Trigonal TmInTe2 from first principles

This crystal was built from TmTlTe2 (R-3m) by replacing Tl by In.

Our DFT code relaxed the cell in PBEsol, with our DFT code's soft PAW datasets, plane waves to 420 eV, Gaussian smearing of 0.1 eV. That geometry also served for the hybrid HSE06 (our DFT code). A copy was also relaxed with the machine-learned potential MACE-MPA-0.

Computing times, on virtual CPUs of a shared AMD EPYC server
Method | k-points | One run
PBEsol (our DFT code) | 10×10×10 | 1.8 min on 2 CPUs
HSE06 (our DFT code) | 8×8×8 | 10 min on 12 CPUs
HSEsol (our DFT code) | 6×6×6 | 6.1 min on 6 CPUs
MACE-MPA-0 | n/a | under 1 s on 1 CPU
One run is the wall time to compute the 4-atom cell from scratch, at fixed geometry with those k-points, plus any analysis of its bands, orbitals and charges, which differs between methods.

PBEsol: Without U the 4f levels lie too near the Fermi level. HSE06: An open 4f shell can settle in one of several states, which need not be the lowest. The Fermi velocity is from interpolated bands, which at times puts it 10 to 20% too low. HSE06 tends to make a metal's bands too wide and its moments too large, so a GGA is often nearer to measurement. The density of states is a broadened average over interpolated bands, and can be 20% or more from the value at the Fermi level itself. The spins were started parallel, and another order may lie lower.

The crystal is trigonal (R-3m). Its primitive cell in POSCAR format:
TmInTe2
1.0
-4.3401 0 0
2.1701 -3.7586 0
2.1701 1.2529 7.5902
Te Tm In
2 1 1
Direct
0.4897 0.2449 0.7346
0.5103 0.7551 0.2654
0 0.5 0.5
0 0 0

At 0 K, MACE-MPA-0 finds no imaginary vibration in a supercell of 16 atoms.

Property | Method and value
Formation energy (eV/atom) | PBEsol gives −0.876, MACE-MPA-0 gives −0.973
Spin moment per atom (μB) | PBEsol gives 0.36, HSE06 gives 0.33
Volume per atom (Å³) | PBEsol gives 30.95, MACE-MPA-0 gives 33.94
Bulk modulus (GPa) | MACE-MPA-0 gives 27
Density of states at E_F (states/eV per atom) | PBEsol gives 2.71, HSE06 gives 1.03
Mean Fermi velocity (10⁵ m/s) | PBEsol gives 0.7

It has no band gap in PBEsol, and the states at the Fermi level are mainly Tm f. It has none in HSE06 either. r2SCAN-L in the program VASP has no result, as it failed a test of convergence.